Tetragonal MnFe3Pd4 from first principles

This crystal was modelled from MnFe3Ni4 (I4/mmm; itself made from NiFe by substitution) by replacing Ni by Pd.

The geometry is from PBE (VASP, 500 eV cutoff) under symmetry constraints. Values from the machine-learned potential PET-OMat-S follow a separate relaxation.

Computing times, on virtual CPUs of a shared server
Method | k-points | One run
PBE (VASP) | 10×10×10 | 2.3 min on 8 CPUs
PET-OMat-S | n/a | under 1 s on 1 CPU
One run is the wall time to compute the 8-atom cell from scratch, at fixed geometry with those k-points, plus any analysis of its bands, orbitals and charges, which differs between methods.

The density of states is a broadened average over interpolated bands, and can be 20% or more from the value at the Fermi level itself. The formation energy's elemental references include antiferromagnetic fcc Mn. Bulk MnFe3Pd4 was computed with parallel spins. At its relaxed geometry under PBE, one antiparallel start ends about 15 meV per magnetic atom higher, and no other order was tried.

Formation energy (eV/atom): PBE gives −0.063, PET-OMat-S gives −0.075
Spin moment per atom (μB): PBE gives 1.75
Volume per atom (Å³): PBE gives 14.09, PET-OMat-S gives 14.10
Bulk modulus (GPa): PET-OMat-S gives 149
Density of states at E_F (states/eV per atom): PBE gives 0.89

It has no band gap in PBE, and the states at the Fermi level are mainly Fe d.

At 0 K, PET-OMat-S finds no imaginary vibration in a supercell of 64 atoms.

data_MnFe3Pd4
_symmetry_space_group_name_H-M 'I4/mmm'
_symmetry_Int_Tables_number 139
_cell_length_a 5.491
_cell_length_b 5.491
_cell_length_c 7.478
_cell_angle_alpha 90
_cell_angle_beta 90
_cell_angle_gamma 90
loop_
_atom_site_label
_atom_site_fract_x
_atom_site_fract_y
_atom_site_fract_z
Mn1 0 0 0
Fe1 0 0.5 0
Fe2 0 0 0.5
Pd1 0.25 0.25 0.25